Relaxed structures from a DFT study of Mg on Si's site in Si2ON2 (Cmc21)

They can include metastable forms and reference structures, such as a clean host or a free molecule. Learned potentials proposed many of the starting structures, and made any amorphous part.

A periodic cell (MgN32O16Si31, charge -2), relaxed in r2SCAN:
80
Lattice="8.8846 -5.5009 0 -8.8846 -5.5009 0 0 -5.5009 -9.712" pbc="T T T"
Si -2.967 -12.91 -9.708
Si -1.578 -10.175 -9.695
Si 1.597 -10.216 -9.71
Si 7.248 -10.085 -9.653
Si -2.842 -7.381 -9.709
Si 2.79 -7.429 -9.71
O 4.502 -12.412 -9.581
O -4.519 -12.496 -9.532
O 0.01 -9.886 -9.456
O -0.244 -15.007 -9.264
N -1.986 -11.689 -8.952
N 1.953 -11.726 -8.971
N 2.575 -9.011 -8.981
N 6.113 -8.95 -8.965
N 6.975 -11.662 -8.941
N -6.082 -8.895 -8.938
N -2.502 -8.914 -8.944
N 1.786 -6.363 -8.949
Si 1.591 -11.878 -7.299
Si -1.559 -11.84 -7.291
Si -5.928 -9.093 -7.311
Si -2.842 -9.071 -7.257
Si 2.841 -9.099 -7.284
Si 5.94 -9.067 -7.268
Si -1.554 -6.292 -7.272
Si 1.562 -6.346 -7.319
O 0.006 -12.195 -7.064
O -4.374 -9.423 -6.881
O 4.397 -9.401 -6.904
O -0.01 -6.591 -6.897
N -6.88 -10.34 -6.556
N -2.505 -13.059 -6.527
N 2.523 -13.098 -6.53
N 1.918 -10.352 -6.548
N -1.88 -10.312 -6.534
N 6.891 -10.297 -6.521
N -2.478 -7.551 -6.522
N 2.473 -7.593 -6.532
Si -1.533 -10.165 -4.852
Si 1.607 -10.208 -4.852
Si -6.017 -7.469 -4.871
Si -2.863 -7.421 -4.851
Si 2.882 -7.447 -4.882
Si -1.569 -4.664 -4.863
Si 1.598 -4.711 -4.898
Si 6.028 -7.405 -4.85
O 0.017 -4.378 -4.653
O 0.035 -9.842 -4.602
O -4.441 -7.133 -4.598
O 4.453 -7.079 -4.626
N 1.909 -11.759 -4.166
N 2.569 -8.961 -4.155
N -1.942 -11.662 -4.091
N -6.379 -8.979 -4.114
N -2.456 -8.922 -4.093
N 6.428 -8.908 -4.091
N -1.966 -6.163 -4.087
N 1.951 -6.214 -4.112
Si 2.871 -9.118 -2.453
Si -7.299 -6.328 -2.462
Si -2.864 -9.086 -2.422
Si 1.593 -6.365 -2.434
Si -1.575 -6.334 -2.415
Si 7.335 -6.314 -2.41
Si -2.846 -3.567 -2.42
Si 2.858 -3.598 -2.436
O 0.006 -12.193 -2.226
O -4.441 -9.414 -2.222
O 4.473 -9.381 -2.207
O 0.001 -6.665 -2.209
N 1.918 -10.326 -1.877
N -6.412 -7.607 -1.694
N -2.513 -7.569 -1.661
N 2.527 -7.587 -1.688
N 6.437 -7.575 -1.661
N -1.933 -4.82 -1.659
N 1.943 -4.849 -1.681
N -1.961 -10.322 -1.644
Mg 1.443 -10.076 -0.003
Si 2.955 -7.441 -0.002

A periodic cell (MgN32O16Si31, atomic moments summing to 1.4 μB), relaxed in r2SCAN:
80
Lattice="8.8846 -5.5009 0 -8.8846 -5.5009 0 0 -5.5009 -9.712" pbc="T T T"
Si -2.944 -12.902 -9.705
Si -1.579 -10.185 -9.692
Si 7.177 -10.094 -9.662
O 4.499 -12.452 -9.609
O -4.513 -12.467 -9.513
O 0.003 -9.881 -9.443
O -0.293 -15.039 -9.276
N 1.956 -11.726 -8.975
N 6.935 -11.667 -8.952
N 2.522 -8.988 -8.972
N 6.087 -8.938 -8.961
N -1.978 -11.692 -8.944
N -6.129 -8.889 -8.924
N -2.503 -8.925 -8.948
N 1.909 -6.307 -8.93
Si 1.577 -11.886 -7.304
Si -1.561 -11.844 -7.282
Si -5.913 -9.086 -7.288
Si -2.827 -9.077 -7.26
Si 2.84 -9.112 -7.272
Si 5.937 -9.068 -7.263
Si -1.581 -6.296 -7.294
Si 1.575 -6.341 -7.235
O 0.005 -12.212 -7.064
O -0.002 -6.629 -7.036
O -4.37 -9.436 -6.901
O 4.387 -9.42 -6.915
N 1.899 -10.351 -6.555
N -2.516 -13.06 -6.524
N 2.527 -13.093 -6.534
N -6.875 -10.336 -6.548
N -1.873 -10.314 -6.527
N 6.903 -10.303 -6.533
N -2.471 -7.558 -6.523
N 2.486 -7.596 -6.52
Si 1.581 -10.207 -4.875
Si -5.999 -7.457 -4.88
Si -2.859 -7.418 -4.855
Si 2.891 -7.436 -4.864
Si -1.57 -4.671 -4.872
Si 1.588 -4.696 -4.883
Si -1.545 -10.165 -4.846
Si 6.035 -7.413 -4.846
O 0.014 -4.374 -4.662
O 0.027 -9.841 -4.566
O -4.437 -7.112 -4.598
O 4.457 -7.104 -4.595
N 1.91 -11.748 -4.168
N -1.932 -11.67 -4.09
N -6.384 -8.961 -4.118
N 2.541 -8.963 -4.141
N -2.478 -8.924 -4.096
N 6.431 -8.918 -4.095
N -1.948 -6.171 -4.095
N 1.946 -6.208 -4.113
Si 2.958 -9.066 -2.483
Si -7.298 -6.378 -2.498
Si 2.855 -3.622 -2.453
Si -2.886 -9.07 -2.429
Si 1.564 -6.368 -2.44
Si -1.579 -6.34 -2.421
Si 7.31 -6.287 -2.409
Si -2.795 -3.572 -2.423
O 0.017 -12.042 -2.167
O -4.46 -9.397 -2.2
O 4.51 -9.379 -2.187
O -0.007 -6.694 -2.199
N 2.075 -10.377 -1.832
N -6.428 -7.613 -1.688
N -2.537 -7.557 -1.664
N 2.506 -7.604 -1.691
N 6.473 -7.582 -1.663
N 1.931 -4.852 -1.684
N -1.913 -4.828 -1.659
N -2.006 -10.311 -1.65
Mg 1.383 -10.002 -0.009
Si 2.954 -7.429 -0.008
Si 1.568 -4.728 -0.006
Si 2.866 -1.989 -0.025
Si -2.838 -1.904 -0.005

A periodic cell (MgN32O16Si31, charge +2), relaxed in r2SCAN:
80
Lattice="8.8846 -5.5009 0 -8.8846 -5.5009 0 0 -5.5009 -9.712" pbc="T T T"
Si -3.064 -12.933 -9.703
Si 1.619 -10.302 -9.675
Mg -0.072 -12.992 -9.596
O -0.191 -14.878 -9.548
O 4.53 -12.619 -9.463
O -4.592 -12.483 -9.395
O 0.046 -10.044 -9.385
Si 2.733 -7.515 -9.446
N -6.204 -9.142 -9.161
N 1.866 -11.945 -8.995
N -1.924 -11.773 -9.004
N 7.002 -11.631 -8.997
N -2.396 -8.926 -8.973
N 6.15 -8.943 -8.952
N 2.59 -9.167 -8.866
Si 1.697 -6.57 -7.422
Si -1.638 -11.877 -7.271
Si -5.956 -9.253 -7.317
Si -2.779 -9.066 -7.304
Si 5.969 -9.139 -7.257
Si -1.479 -6.32 -7.342
O -0.047 -12.328 -7.232
Si 1.559 -12.003 -7.25
O -4.365 -9.404 -7.15
Si 2.899 -9.291 -7.175
O 0.09 -6.714 -7.234
O 4.456 -9.585 -6.858
N 7.012 -10.329 -6.56
N -2.401 -7.569 -6.552
N 2.087 -5.035 -6.607
N -2.572 -13.092 -6.524
N 1.943 -10.537 -6.457
N -1.904 -10.348 -6.542
N -6.436 -7.764 -6.531
N 2.485 -7.781 -6.467
Si -2.832 -7.429 -4.891
Si 1.624 -4.779 -4.919
Si -1.515 -4.696 -4.888
Si 1.575 -10.303 -4.779
Si -1.572 -10.194 -4.848
Si -5.997 -7.518 -4.826
Si 2.859 -7.531 -4.83
Si 6.005 -7.453 -4.833
O -4.426 -7.132 -4.701
O 0.068 -4.396 -4.703
O 0.013 -9.925 -4.586
O 4.422 -7.189 -4.537
N -1.951 -11.7 -4.101
N -6.393 -9.015 -4.069
N 6.462 -8.956 -4.111
N -2.505 -8.94 -4.114
N 1.898 -6.285 -4.107
N -1.889 -6.207 -4.097
N 2.505 -9.046 -4.049
N 2.01 -11.763 -3.947
Si -2.939 -9.063 -2.445
Si 3.021 -9.06 -2.443
Si -1.591 -6.355 -2.418
Si 1.566 -6.373 -2.441
Si 7.302 -6.252 -2.418
Si -2.744 -3.57 -2.439
Si 2.792 -3.593 -2.359
Si -7.289 -6.352 -2.259
O 4.561 -9.391 -2.157
O -4.511 -9.302 -2.154
O 0.01 -11.857 -2.098
O -0.003 -6.771 -1.978
N -2.076 -10.3 -1.673
N -2.565 -7.551 -1.651
N 2.548 -7.59 -1.709
N 6.49 -7.574 -1.68
N -1.849 -4.824 -1.679
N 1.935 -4.901 -1.641
N -6.564 -7.651 -1.45
N 2.235 -10.296 -1.416
Si 3.017 -7.478 -0.086
N -6.636 -4.706 -0.107
Si -1.541 -4.697 -0.002
Si 7.262 -4.564 -0.016
Si -2.749 -1.902 -0.015

A periodic cell (MgN32O16Si31, charge +4), relaxed in r2SCAN:
80
Lattice="8.8846 -5.5009 0 -8.8846 -5.5009 0 0 -5.5009 -9.712" pbc="T T T"
Mg -0.024 -13.068 -9.685
Si -2.881 -12.881 -9.651
Si -1.493 -10.147 -9.693
Si 7.244 -10.098 -9.692
Si -2.797 -7.426 -9.703
O -0.193 -14.944 -9.562
O -4.482 -12.494 -9.52
O 4.481 -12.656 -9.442
O 0.098 -9.915 -9.414
N -6.246 -9.184 -9.168
N 1.82 -11.954 -9.049
N -1.804 -11.732 -8.956
N 6.925 -11.64 -8.953
N 2.723 -9.199 -9.011
N -2.417 -8.935 -8.933
N 6.185 -8.917 -8.92
Si 1.572 -11.956 -7.283
Si -5.98 -9.225 -7.338
Si 2.931 -9.245 -7.278
Si -2.833 -9.095 -7.272
Si -1.619 -6.334 -7.304
Si -1.577 -11.844 -7.209
Si 6.002 -9.099 -7.22
O -0.02 -6.808 -7.233
O -0.005 -12.293 -7.116
O -4.415 -9.494 -7.133
Si 1.48 -6.49 -6.973
O 4.463 -9.493 -6.865
N -6.389 -7.709 -6.573
N 2.518 -7.709 -6.55
N 1.947 -4.936 -6.584
N -2.524 -13.071 -6.497
N 1.938 -10.45 -6.537
N -1.925 -10.329 -6.49
N 7.006 -10.328 -6.522
N -2.502 -7.583 -6.504
Si -6.004 -7.451 -4.865
Si 1.585 -4.732 -4.883
Si 1.533 -10.264 -4.836
Si -1.604 -10.168 -4.798
Si 2.921 -7.54 -4.847
Si -2.884 -7.418 -4.835
Si 6.038 -7.437 -4.811
Si -1.537 -4.686 -4.846
O -0.014 -9.835 -4.592
O -4.458 -7.057 -4.615
O 0.048 -4.369 -4.604
O 4.447 -7.149 -4.549
N -6.3 -9.031 -4.166
N 1.883 -6.301 -4.184
N -1.94 -11.685 -4.064
N 2.525 -9.048 -4.095
N 6.446 -8.947 -4.087
N -1.89 -6.213 -4.078
N 1.922 -11.748 -4.001
N -2.61 -8.947 -4.037
Si 3.022 -9.117 -2.463
Si 1.571 -6.436 -2.498
Si 2.702 -3.632 -2.501
Si -1.556 -6.332 -2.41
Si 7.268 -6.265 -2.382
Si -2.757 -3.582 -2.415
Si -2.927 -9.03 -2.35
Si -7.338 -6.349 -2.287
O -4.33 -3.946 -2.16
O -0.025 -11.835 -2.05
O 0.021 -6.786 -2.01
O -4.606 -9.057 -1.782
N 2.545 -7.636 -1.746
N 1.951 -4.947 -1.727
N -1.827 -4.817 -1.654
N -2.175 -10.335 -1.618
N -6.591 -7.708 -1.614
N -2.458 -7.55 -1.599
N 6.458 -7.587 -1.65
N 2.235 -10.359 -1.405
Si 3.419 -2.596 -0.406
Si 2.984 -7.521 -0.111
N -6.65 -4.777 -0.094
Si 1.617 -4.819 -0.033

A periodic cell (MgN32O16Si31, charge -1, atomic moments summing to 0.7 μB), relaxed in r2SCAN:
80
Lattice="8.8846 -5.5009 0 -8.8846 -5.5009 0 0 -5.5009 -9.712" pbc="T T T"
Si -2.959 -12.905 -9.707
Si -1.568 -10.181 -9.693
Si 7.217 -10.088 -9.655
Si 2.808 -7.454 -9.707
Si -2.827 -7.394 -9.709
O 4.509 -12.444 -9.587
O -4.521 -12.494 -9.534
O 0.018 -9.891 -9.444
O -0.264 -15.012 -9.285
N 1.958 -11.742 -8.973
N 2.577 -9.023 -8.979
N 6.105 -8.944 -8.959
N -1.985 -11.69 -8.949
N 6.967 -11.662 -8.941
N -6.125 -8.893 -8.927
N -2.491 -8.92 -8.944
N 1.829 -6.347 -8.939
Si 1.586 -11.894 -7.3
Si -1.559 -11.842 -7.287
Si -5.921 -9.114 -7.292
Si -2.828 -9.076 -7.259
Si 2.847 -9.116 -7.282
Si 5.94 -9.063 -7.261
Si 1.553 -6.357 -7.297
Si -1.569 -6.291 -7.272
O 0.005 -12.209 -7.066
O -4.367 -9.442 -6.906
O 4.398 -9.404 -6.894
O -0.018 -6.6 -6.921
N -6.876 -10.356 -6.551
N 1.918 -10.365 -6.551
N -2.51 -13.054 -6.524
N 2.525 -13.112 -6.535
N -1.867 -10.311 -6.532
N 6.893 -10.296 -6.523
N -2.485 -7.552 -6.523
N 2.464 -7.608 -6.533
Si 1.601 -10.219 -4.862
Si -6.008 -7.477 -4.874
Si 2.882 -7.451 -4.88
Si -2.86 -7.419 -4.851
Si -1.568 -4.665 -4.865
Si 1.593 -4.716 -4.892
Si -1.535 -10.165 -4.849
Si 6.028 -7.408 -4.847
O 0.018 -4.379 -4.657
O 0.037 -9.857 -4.583
O -4.44 -7.135 -4.595
O 4.449 -7.099 -4.618
N 1.914 -11.767 -4.167
N 2.559 -8.971 -4.151
N -1.949 -11.66 -4.088
N -6.379 -8.984 -4.116
N -2.456 -8.92 -4.092
N 6.439 -8.907 -4.09
N -1.961 -6.164 -4.088
N 1.946 -6.223 -4.115
Si 2.916 -9.108 -2.466
Si -7.296 -6.35 -2.473
Si -2.871 -9.076 -2.426
Si 1.582 -6.378 -2.439
Si -1.572 -6.339 -2.418
Si 7.321 -6.3 -2.411
Si -2.813 -3.569 -2.421
Si 2.855 -3.62 -2.442
O 0.007 -12.122 -2.207
O -4.448 -9.405 -2.216
O 4.499 -9.376 -2.199
O 0 -6.691 -2.205
N 1.999 -10.355 -1.856
N -6.438 -7.626 -1.682
N -2.521 -7.562 -1.662
N 2.528 -7.599 -1.694
N 6.46 -7.58 -1.658
N 1.94 -4.862 -1.682
N -1.911 -4.823 -1.66
N -1.985 -10.318 -1.641
Mg 1.414 -10.073 -0.004
Si 2.961 -7.436 -0.014
Si 1.595 -4.728 0.001

A periodic cell (MgN32O16Si31, charge +1, atomic moments summing to 0.7 μB), relaxed in r2SCAN:
80
Lattice="8.8846 -5.5009 0 -8.8846 -5.5009 0 0 -5.5009 -9.712" pbc="T T T"
Si -2.942 -12.903 -9.704
Si -1.573 -10.197 -9.696
Si 7.197 -10.088 -9.661
O 4.521 -12.533 -9.58
O -4.52 -12.498 -9.509
O 0.004 -9.895 -9.436
O -0.263 -15.018 -9.282
N 1.956 -11.74 -8.969
N 6.955 -11.659 -8.952
N 2.52 -9.012 -8.97
N -2.475 -8.926 -8.952
N 6.113 -8.935 -8.956
N 2.707 -14.35 -8.898
N -1.989 -11.69 -8.942
N 1.922 -6.331 -8.919
Si -1.572 -11.852 -7.281
Si 1.566 -11.877 -7.288
Si -2.801 -9.079 -7.271
Si 2.847 -9.121 -7.272
Si 5.945 -9.067 -7.257
Si -1.584 -6.293 -7.285
Si -5.929 -9.092 -7.205
Si 1.566 -6.365 -7.238
O 0 -12.214 -7.072
O -4.373 -9.454 -7.008
O -0.008 -6.637 -7.029
O 4.394 -9.432 -6.932
N 1.901 -10.354 -6.551
N -2.52 -13.063 -6.514
N 2.514 -13.095 -6.526
N -6.898 -10.342 -6.545
N -1.878 -10.321 -6.523
N 6.906 -10.3 -6.528
N -2.482 -7.559 -6.528
N 2.493 -7.603 -6.526
Si 1.575 -10.205 -4.874
Si -6.003 -7.457 -4.864
Si -2.861 -7.42 -4.855
Si 2.899 -7.439 -4.872
Si -1.577 -4.674 -4.865
Si 1.57 -4.705 -4.868
Si -1.546 -10.162 -4.842
Si 6.037 -7.412 -4.838
O 0.027 -9.833 -4.563
O -4.441 -7.115 -4.603
O 4.458 -7.103 -4.586
O 0.005 -4.375 -4.648
N 1.895 -11.753 -4.171
N -1.923 -11.67 -4.086
N -6.383 -8.971 -4.12
N 2.55 -8.967 -4.146
N -2.488 -8.927 -4.094
N 6.426 -8.92 -4.09
N -1.952 -6.175 -4.095
N 1.945 -6.219 -4.121
Si 2.985 -9.06 -2.507
Si -7.3 -6.4 -2.508
Si 1.549 -6.375 -2.457
Si 2.863 -3.642 -2.455
Si -2.885 -9.069 -2.424
Si -1.583 -6.347 -2.424
Si 7.314 -6.276 -2.409
Si -2.778 -3.573 -2.419
O -4.457 -9.408 -2.19
O 4.52 -9.37 -2.155
O -0.012 -6.711 -2.199
O 0.024 -11.995 -2.139
N 2.133 -10.401 -1.843
N -6.437 -7.63 -1.693
N -2.545 -7.555 -1.662
N 2.498 -7.616 -1.693
N 6.491 -7.58 -1.665
N 1.936 -4.874 -1.682
N -1.903 -4.832 -1.661
N -1.999 -10.306 -1.64
Mg 1.376 -10.088 -0.041
Si 2.966 -7.359 -0.05
Si 1.558 -4.73 -0.012
Si 2.857 -2.015 -0.026
Si -2.788 -1.911 -0.007

A periodic cell (MgN32O16Si31, charge +3, atomic moments summing to 0.5 μB), relaxed in r2SCAN:
80
Lattice="8.8846 -5.5009 0 -8.8846 -5.5009 0 0 -5.5009 -9.712" pbc="T T T"
Si -3.014 -12.935 -9.701
Si 1.594 -10.303 -9.697
Mg -0.065 -13.019 -9.586
Si 2.857 -7.596 -9.59
O -0.168 -14.911 -9.519
O 4.515 -12.643 -9.455
O -4.557 -12.473 -9.373
O 0.042 -10.014 -9.387
N -6.207 -9.177 -9.152
N 1.87 -11.929 -9.003
N -1.9 -11.773 -9.002
N 6.981 -11.637 -8.997
N -2.409 -8.933 -8.969
N 6.167 -8.946 -8.956
N 2.56 -9.125 -8.878
Si 1.564 -11.986 -7.257
Si -1.621 -11.876 -7.266
Si -5.941 -9.232 -7.304
Si -2.777 -9.078 -7.298
Si 5.98 -9.13 -7.259
O 0.064 -6.727 -7.265
Si 1.638 -6.506 -7.264
Si -1.527 -6.32 -7.345
O -0.033 -12.332 -7.231
Si 2.9 -9.271 -7.18
O -4.363 -9.428 -7.129
O 4.452 -9.558 -6.887
N -6.822 -10.487 -6.577
N 7.004 -10.332 -6.554
N -2.561 -13.091 -6.524
N 1.936 -10.507 -6.476
N -1.89 -10.349 -6.539
N -6.412 -7.738 -6.54
N 2.502 -7.743 -6.48
N -2.408 -7.576 -6.546
Si -2.826 -7.434 -4.882
Si -1.53 -4.694 -4.879
Si 1.604 -4.748 -4.883
Si 1.574 -10.284 -4.791
Si -1.563 -10.195 -4.844
Si -5.981 -7.498 -4.835
Si 2.882 -7.505 -4.813
Si 6.019 -7.447 -4.832
O -4.416 -7.121 -4.688
O 0.052 -4.375 -4.687
O 0.02 -9.906 -4.579
O 4.436 -7.157 -4.541
N -1.928 -11.705 -4.099
N -6.377 -9.002 -4.083
N 2.518 -9.032 -4.063
N 6.442 -8.958 -4.11
N -2.502 -8.946 -4.112
N 1.892 -6.273 -4.107
N -1.88 -6.211 -4.096
N 2.011 -11.747 -3.968
Si -2.917 -9.077 -2.444
Si 3.018 -9.069 -2.445
Si -1.592 -6.354 -2.417
Si 1.554 -6.383 -2.439
Si 7.313 -6.267 -2.415
Si -2.755 -3.574 -2.437
Si 2.825 -3.628 -2.395
Si -7.288 -6.359 -2.292
O 0.022 -11.91 -2.085
O -4.489 -9.343 -2.148
O -4.334 -3.902 -2.148
O -0.007 -6.773 -1.968
N -2.039 -10.304 -1.675
N -2.563 -7.556 -1.652
N 2.532 -7.605 -1.708
N 6.477 -7.577 -1.68
N 1.937 -4.902 -1.654
N -1.855 -4.826 -1.677
N -6.506 -7.654 -1.518
N 2.24 -10.327 -1.405
Si 3.005 -7.49 -0.089
N -6.602 -4.746 -0.099
Si -1.545 -4.692 -0.003
Si 7.278 -4.578 -0.015
Si -2.764 -1.913 -0.017

A periodic cell (MgN64O32Si63, charge -2), relaxed in r2SCAN:
160
Lattice="-8.8846 0 9.712 8.8846 0 9.712 -8.8846 11.0019 0" pbc="T T T"
N -6.309 7.489 0.732
Si -2.952 1.929 2.432
Si -1.578 4.665 2.417
Si -6.014 7.42 2.419
Si -7.322 10.159 2.394
O -4.44 7.098 2.707
O -8.907 9.896 2.768
N -2.002 0.698 3.179
N 1.98 0.671 3.164
N -2.521 3.439 3.172
N -6.945 6.178 3.178
N -6.413 8.904 3.201
Si -1.584 0.841 4.837
Si 1.574 0.817 4.816
Si -6.012 3.579 4.835
Si -2.874 3.591 4.848
Si -1.571 6.338 4.848
Si -11.763 9.09 4.848
Si -7.316 6.319 4.853
Si -6.031 9.066 4.852
O -0.005 1.142 5.068
O -4.442 3.943 5.08
O -8.888 6.653 5.099
O -4.456 9.393 5.113
N -6.343 2.067 5.55
N -2.487 2.09 5.607
N 2.479 2.057 5.612
N -6.952 4.809 5.602
N -1.943 4.83 5.604
N -6.393 7.557 5.615
N -2.498 7.577 5.61
N -10.85 10.338 5.61
N -6.952 10.314 5.607
Si -6.035 1.896 7.257
Si -2.873 1.938 7.278
Si 2.848 1.911 7.278
Si -7.308 4.647 7.285
Si -1.571 4.684 7.277
Si 1.57 4.671 7.276
Si -11.76 7.427 7.283
Si -6.028 7.412 7.285
Si -2.876 7.432 7.285
Si -10.476 10.184 7.282
Si -7.327 10.17 7.274
Si -1.572 10.185 7.3
O -4.435 1.633 7.499
O 4.422 1.597 7.515
O -8.894 4.345 7.516
O -0.002 4.359 7.519
O -4.45 7.096 7.525
O -8.902 9.851 7.521
N -6.986 0.683 7.824
N -1.952 0.691 8.042
N 1.922 0.674 8.041
N -6.365 3.432 8.025
N -2.46 3.432 8.038
N 2.467 3.414 8.035
N -10.834 6.187 8.04
N -6.961 6.176 8.03
N -1.944 6.192 8.037
N 1.95 6.168 8.028
N -11.391 8.937 8.039
N -6.402 8.928 8.032
N -2.522 8.941 8.039
Si -1.605 0.845 9.719
Si 1.553 0.825 9.714
Mg -7.432 0.929 9.714
Si -5.938 3.585 9.713
Si -2.859 3.621 9.702
Si 2.826 3.582 9.708
Si 5.93 3.591 9.712
Si -10.474 6.322 9.716
Si -7.323 6.306 9.707
Si -1.557 6.348 9.709
Si 1.579 6.322 9.702
Si -14.948 9.067 9.715
Si -11.786 9.085 9.711
Si -6.035 9.073 9.706
Si -2.882 9.091 9.715
Si 7.226 0.899 9.759
O -4.386 4.118 9.848
O 4.372 4.023 9.922
O 0.011 6.702 9.937
O -13.35 9.393 9.933
O -0.022 1.162 9.964
O -8.899 6.636 9.961
O -4.464 9.394 9.956
O -9.141 1.445 10.168
N 6.103 2.051 10.447
N -6.403 7.561 10.449
N -6.109 2.149 10.508
N -2.537 2.094 10.476
N 2.499 2.059 10.465
N -10.862 4.809 10.463
N -6.93 4.816 10.458
N -1.887 4.828 10.466
N 1.857 4.789 10.452
N -11.39 7.575 10.469
N -2.502 7.575 10.463
N -15.914 10.153 10.488
N -10.855 10.332 10.469
N -6.966 10.313 10.459
N -1.981 10.333 10.473
Si -5.955 1.929 12.13
Si -7.305 4.642 12.123
Si -1.571 4.688 12.148
Si 1.55 4.678 12.137
Si -11.761 7.43 12.144
Si -6.021 7.404 12.118
Si -2.874 7.437 12.136
Si -10.465 10.18 12.139
Si -7.329 10.161 12.137
Si -1.575 10.202 12.136
Si -2.872 1.934 12.165
Si 2.827 1.919 12.154
O -8.891 4.354 12.373
O -0.012 4.352 12.435
O -4.445 7.086 12.365
O -8.899 9.805 12.361
O 4.38 1.596 12.492
O -4.401 1.595 12.561
N -1.903 0.698 12.89
N 1.886 0.678 12.88
N -6.392 3.428 12.92
N 2.484 3.446 12.874
N -2.5 3.455 12.901
N -10.823 6.187 12.886
N -6.947 6.168 12.879
N -1.948 6.198 12.897
N -11.397 8.945 12.899
N -6.379 8.918 12.861
N -2.51 8.945 12.889
Si -6.028 9.056 14.541
Si -1.562 0.836 14.577
Si 1.574 0.812 14.583
Si -6.026 3.565 14.572
Si -2.881 3.584 14.575
Si -7.309 6.313 14.552
Si -1.577 6.336 14.572
Si -11.765 9.091 14.575
O 0.003 1.168 14.83
O -4.452 3.9 14.837
O -8.881 6.654 14.803
O -4.455 9.394 14.798
N -6.997 10.256 15.249
N -2.497 2.078 15.327
N -6.95 4.809 15.32
N -1.959 4.83 15.329
N -6.37 7.54 15.299
N -2.495 7.583 15.323
N -10.846 10.335 15.329
Si -2.882 1.919 17
Si -1.583 4.668 17.005
Si -6.018 7.424 16.984
Si -7.321 10.18 16.964
O -4.442 7.082 17.221
O -8.901 9.797 17.203
N -6.397 8.914 17.728
N -1.98 0.68 17.767
N -2.535 3.44 17.754

A periodic cell (MgN64O32Si63, atomic moments summing to 1.4 μB), relaxed in r2SCAN:
160
Lattice="-8.8846 0 9.712 8.8846 0 9.712 -8.8846 11.0019 0" pbc="T T T"
N -6.364 7.53 0.74
Si -2.951 1.929 2.432
Si -1.574 4.662 2.412
Si -6.01 7.411 2.433
Si -7.295 10.165 2.464
O -8.884 9.868 2.624
O -4.436 7.095 2.664
N -1.978 0.696 3.161
N 1.99 0.678 3.166
N -2.519 3.438 3.169
N -6.946 6.179 3.176
N -6.388 8.909 3.205
Si -1.576 0.836 4.825
Si 1.582 0.826 4.832
Si -6.012 3.586 4.822
Si -2.868 3.588 4.843
Si -1.567 6.336 4.84
Si -11.751 9.09 4.842
Si -7.315 6.321 4.854
Si -6.007 9.067 4.871
O 0.003 1.137 5.051
O -4.444 3.911 5.094
O -8.883 6.659 5.101
O -4.438 9.402 5.113
N -6.356 2.057 5.556
N -2.478 2.083 5.599
N 2.481 2.07 5.606
N -6.951 4.802 5.599
N -1.943 4.829 5.597
N -6.378 7.551 5.609
N -2.495 7.572 5.601
N -10.836 10.335 5.601
N -6.942 10.316 5.6
Si -5.947 1.949 7.218
Si -2.82 1.932 7.273
Si 2.84 1.921 7.275
Si -7.321 4.651 7.277
Si -1.566 4.688 7.267
Si 1.571 4.676 7.266
Si -11.739 7.429 7.277
Si -6.017 7.407 7.282
Si -2.87 7.426 7.274
Si -10.455 10.181 7.271
Si -7.319 10.168 7.271
Si -1.6 10.203 7.295
O -4.399 1.609 7.514
O 4.411 1.612 7.505
O -8.894 4.328 7.521
O 0.002 4.373 7.512
O -4.442 7.1 7.526
O -8.889 9.836 7.508
N -6.843 0.636 7.865
N -1.922 0.686 8.039
N 1.922 0.677 8.03
N -6.382 3.407 8.026
N -2.447 3.428 8.031
N 2.463 3.425 8.031
N -10.822 6.186 8.034
N -6.946 6.162 8.027
N -1.944 6.188 8.031
N 1.953 6.183 8.024
N -11.379 8.941 8.032
N -6.401 8.921 8.022
N -2.494 8.931 8.031
Si -1.576 0.846 9.718
Si 1.567 0.828 9.705
Si 7.161 0.896 9.74
Mg -7.483 0.997 9.722
Si -5.925 3.595 9.713
Si -2.835 3.611 9.697
Si 2.835 3.59 9.699
Si 5.925 3.602 9.706
Si -10.461 6.315 9.71
Si -7.315 6.305 9.703
Si -1.568 6.346 9.703
Si 1.555 6.318 9.692
Si -14.866 9.024 9.687
Si -11.732 9.085 9.706
Si -6.033 9.068 9.693
Si -2.889 9.08 9.701
O -4.376 4.087 9.829
O 4.374 4.053 9.912
O 0.002 6.717 9.929
O -13.318 9.405 9.933
O -4.465 9.396 9.929
O -0.002 1.176 9.97
O -8.887 6.627 9.959
O -9.187 1.435 10.113
N 6.081 2.059 10.445
N 1.867 4.804 10.449
N -6.387 7.553 10.441
N -6.962 10.311 10.446
N -6.131 2.143 10.517
N -2.524 2.086 10.468
N 2.519 2.063 10.455
N -10.854 4.806 10.458
N -6.921 4.805 10.454
N -1.884 4.827 10.462
N -11.377 7.574 10.461
N -2.507 7.573 10.458
N -15.799 10.21 10.497
N -10.829 10.334 10.468
N -2.001 10.333 10.454
Si 2.844 1.919 12.138
Si -7.305 4.648 12.125
Si -1.568 4.689 12.144
Si 1.549 4.675 12.133
Si -11.746 7.427 12.136
Si -6.01 7.403 12.11
Si -2.867 7.434 12.133
Si -10.448 10.177 12.14
Si -7.323 10.155 12.118
Si -1.586 10.2 12.108
Si -5.933 1.939 12.153
Si -2.849 1.932 12.159
O -8.885 4.346 12.37
O -0.007 4.349 12.428
O -4.437 7.091 12.376
O -8.887 9.798 12.371
O -4.386 1.578 12.534
O 4.387 1.589 12.514
N -6.369 8.921 12.849
N -1.883 0.699 12.888
N 1.893 0.678 12.862
N -6.377 3.435 12.914
N 2.489 3.443 12.868
N -2.5 3.455 12.893
N -10.818 6.184 12.88
N -6.943 6.172 12.871
N -1.936 6.199 12.891
N -11.393 8.944 12.89
N -2.489 8.944 12.884
Si 1.568 0.809 14.542
Si -7.311 6.319 14.541
Si -6.004 9.055 14.516
Si -1.558 0.838 14.574
Si -6.014 3.579 14.573
Si -2.874 3.589 14.567
Si -1.571 6.336 14.566
Si -11.749 9.086 14.567
O -4.444 3.908 14.833
O -8.878 6.662 14.802
O -4.444 9.407 14.795
O 0.014 1.165 14.854
N -6.989 10.258 15.238
N -2.495 2.078 15.316
N -6.943 4.822 15.314
N -1.946 4.828 15.322
N -6.366 7.552 15.291
N -2.493 7.583 15.317
N -10.821 10.327 15.32
Si -7.321 10.124 16.915
Si -2.902 1.935 16.984
Si -1.583 4.666 16.999
Si -5.998 7.402 16.96
O -4.431 7.106 17.235
O -8.89 9.928 17.251
N -2.54 3.445 17.748
N -6.393 8.92 17.725
N -2.019 0.686 17.754
